Relaxed structures: La2Pt4AlSi3

One point defect at a time was put into La2Pt4AlSi3: Pt vacancy (site 3 of 3); Al interstitial; Si interstitial. The perfect cell has 30 atoms. Its lattice was held, and the atoms relaxed.

A neutral Pt vacancy (site 3 of 3) in La2Pt4AlSi3 (C222), 30-atom cell, relaxed in r2SCAN:
29
Lattice="4.295 -4.295 0 -4.2928 -8.5879 0 0 0 -10.0495" pbc="T T T"
Pt 0.026 -8.526 -10.046
Pt -2.083 -6.408 -10.035
Pt 2.085 -2.181 -10.035
Pt -0.025 -0.062 -10.046
Si -2.146 -8.588 -8.791
Si 2.155 -8.571 -8.742
Si 2.141 -4.313 -8.742
La 0.002 -10.736 -7.598
La 0.02 -6.399 -7.508
La -0.019 -2.19 -7.508
Pt -2.146 -8.588 -6.366
Pt 2.124 -8.611 -6.291
Pt 2.173 -4.273 -6.291
Si -0.029 -8.545 -5.088
Si 0.03 -0.043 -5.088
Al -2.026 -10.702 -5.022
Al -2.265 -6.474 -5.022
Al 2.148 -6.442 -4.994
Si 0.001 -4.294 -5.011
Pt -0.079 -6.459 -3.748
Pt 0.08 -2.13 -3.748
La 2.106 -8.601 -2.559
La 2.19 -4.283 -2.559
La -2.146 -8.588 -2.498
Si 0.02 -6.405 -1.318
Si -0.019 -2.184 -1.318
Si 0.002 -10.736 -1.078
Pt 2.148 -6.442 -0.015
Pt 0.001 -4.294 -0.013

A neutral Pt vacancy (site 3 of 3) in La2Pt4AlSi3 (C222), 30-atom cell, relaxed in PBEsol:
29
Lattice="4.2625 -4.2625 0 -4.2558 -8.5184 0 0 0 -10.0012" pbc="T T T"
Pt -2.082 -6.361 -9.996
Pt 2.087 -2.16 -9.996
Si -2.126 -8.519 -8.737
Si 2.142 -8.5 -8.69
Si 2.125 -4.283 -8.69
La 0.006 -10.651 -7.586
La 0.001 -6.365 -7.462
La 0.003 -2.155 -7.462
Pt -2.126 -8.519 -6.315
Pt -2.14 -4.284 -6.266
Pt 2.144 -4.237 -6.266
Si -4.238 -8.511 -5.041
Si -0.013 -8.528 -5.041
Al 2.134 -6.392 -4.972
Si 0.002 -4.26 -4.99
Al -1.881 -10.629 -4.94
Al -2.37 -6.41 -4.94
Pt -0.101 -6.417 -3.751
Pt 0.105 -2.103 -3.751
La -2.126 -8.519 -2.475
La 2.109 -8.512 -2.542
La 2.158 -4.271 -2.542
Si 0.012 -6.361 -1.327
Si -0.008 -2.16 -1.327
Si 0.006 -10.651 -1.175
Pt 0.027 -8.474 -0.009
Pt 2.134 -6.392 -0.012
Pt 0.002 -4.26 -0.011
Pt -0.023 -0.046 -0.009

A neutral Al interstitial in La2Pt4AlSi3 (C222), 30-atom cell, relaxed in r2SCAN:
31
Lattice="4.295 -4.295 0 -4.2928 -8.5879 0 0 0 -10.0495" pbc="T T T"
Pt 0.06 -12.7 -10.008
Pt -2.108 -6.384 -9.991
Pt -0.076 -4.341 -9.97
Pt 1.956 -2.207 -10.003
Al 1.682 -8.135 -9.92
Si -2.269 -8.586 -8.665
Si 2.139 -4.177 -8.662
Si -1.675 -4.804 -8.091
La 0.004 -10.701 -7.501
La 0.257 -6.71 -7.472
La -0.049 -2.161 -7.512
Pt -2.137 -8.632 -6.315
Pt 2.182 -4.289 -6.316
Pt -2.103 -4.315 -5.908
Al -2.096 -6.594 -4.998
Si 0.153 -4.324 -4.971
Al 2.153 -2.162 -5.039
Si 0.013 -0.017 -5.045
Si -0.089 -8.612 -4.933
Al 2.185 -6.315 -4.928
Pt 0.008 -10.767 -3.753
Pt 0.028 -6.461 -3.687
Pt 0.04 -2.133 -3.719
La -2.072 -4.355 -2.694
La -2.22 -8.598 -2.568
La 2.161 -4.202 -2.549
Si 0.092 -10.738 -1.337
Si -0.002 -2.214 -1.315
Si 0.057 -6.505 -1.242
Pt -0.533 -8.75 -0.227
Pt 2.29 -5.916 -0.221

A neutral Al interstitial in La2Pt4AlSi3 (C222), 30-atom cell, relaxed in PBEsol:
31
Lattice="4.2625 -4.2625 0 -4.2558 -8.5184 0 0 0 -10.0012" pbc="T T T"
Pt 0.069 -12.613 -9.966
Pt 1.957 -2.197 -9.964
Al 1.68 -8.072 -9.863
Pt -2.096 -6.34 -9.947
Pt -0.065 -4.301 -9.925
Si -2.246 -8.522 -8.614
Si 2.126 -4.144 -8.608
Si -1.639 -4.793 -8.045
La 0.01 -10.615 -7.466
La -0.054 -2.146 -7.478
La 0.27 -6.67 -7.437
Pt -2.116 -8.562 -6.284
Pt 2.162 -4.256 -6.283
Pt -2.095 -4.271 -5.883
Al -2.077 -6.532 -4.976
Al 2.134 -2.145 -5.016
Si 0.013 -0.015 -5.023
Si -0.086 -8.538 -4.905
Al 2.166 -6.267 -4.899
Si 0.143 -4.284 -4.943
Pt 0.011 -10.679 -3.737
Pt 0.025 -6.403 -3.661
Pt 0.039 -2.113 -3.699
La -2.061 -4.315 -2.673
La -2.203 -8.526 -2.558
La 2.144 -4.166 -2.541
Si 0.082 -10.66 -1.341
Si 0.003 -2.188 -1.317
Si 0.057 -6.451 -1.242
Pt -0.526 -8.679 -0.228
Pt 2.272 -5.863 -0.223

A neutral Si interstitial in La2Pt4AlSi3 (C222), 30-atom cell, relaxed in r2SCAN:
31
Lattice="4.295 -4.295 0 -4.2928 -8.5879 0 0 0 -10.0495" pbc="T T T"
Pt -1.994 -10.693 -10.028
Pt 0.092 -8.563 -9.974
Pt 2.134 -6.511 -9.995
Pt -0.042 -0.149 -10.03
Si -1.688 -4.745 -9.857
Si -2.13 -8.704 -8.678
Si 2.268 -4.303 -8.682
Si 1.686 -8.086 -8.09
La 0.036 -10.729 -7.505
La -0.259 -6.169 -7.501
La 0.002 -2.164 -7.495
Pt -2.172 -8.592 -6.322
Pt 2.136 -4.256 -6.322
Pt 2.114 -8.572 -5.916
Si -0.01 -12.867 -5.046
Al -2.152 -10.721 -5.041
Si -0.136 -8.553 -4.966
Al 2.086 -6.298 -4.993
Al -2.177 -6.563 -4.935
Si 0.088 -4.274 -4.94
Pt -0.005 -2.117 -3.763
Pt -0.037 -10.753 -3.729
Pt -0.031 -6.418 -3.672
La 2.094 -8.545 -2.654
La 2.207 -4.294 -2.563
La -2.145 -8.666 -2.546
Si -0.038 -2.115 -1.358
Si -0.025 -10.722 -1.335
Si -0.035 -6.402 -1.248
Pt -2.295 -6.899 -0.184
Pt 0.464 -4.129 -0.191

A neutral Si interstitial in La2Pt4AlSi3 (C222), 30-atom cell, relaxed in PBEsol:
31
Lattice="4.2625 -4.2625 0 -4.2558 -8.5184 0 0 0 -10.0012" pbc="T T T"
Pt -1.98 -10.603 -9.985
Pt 2.123 -6.452 -9.955
Pt -0.045 -0.143 -9.984
Pt 0.086 -8.498 -9.934
Si -1.685 -4.699 -9.8
Si -2.115 -8.636 -8.625
Si 2.252 -4.263 -8.63
Si 1.654 -7.996 -8.038
La 0.049 -10.641 -7.473
La -0.27 -6.104 -7.472
La 0.001 -2.152 -7.463
Pt -2.15 -8.524 -6.29
Pt 2.121 -4.223 -6.292
Pt 2.108 -8.514 -5.882
Al -2.128 -10.636 -5.019
Al 2.075 -6.255 -4.972
Si 4.25 -4.249 -5.025
Si -0.126 -8.492 -4.938
Al -2.152 -6.513 -4.905
Si 0.092 -4.247 -4.911
Pt -0.031 -10.67 -3.711
Pt -0.004 -2.103 -3.747
Pt -0.022 -6.375 -3.649
La 2.086 -8.481 -2.632
La 2.195 -4.262 -2.552
La -2.125 -8.6 -2.536
Si -0.031 -2.098 -1.362
Si -0.02 -10.639 -1.339
Si -0.035 -6.348 -1.248
Pt -2.269 -6.85 -0.185
Pt 0.464 -4.1 -0.191
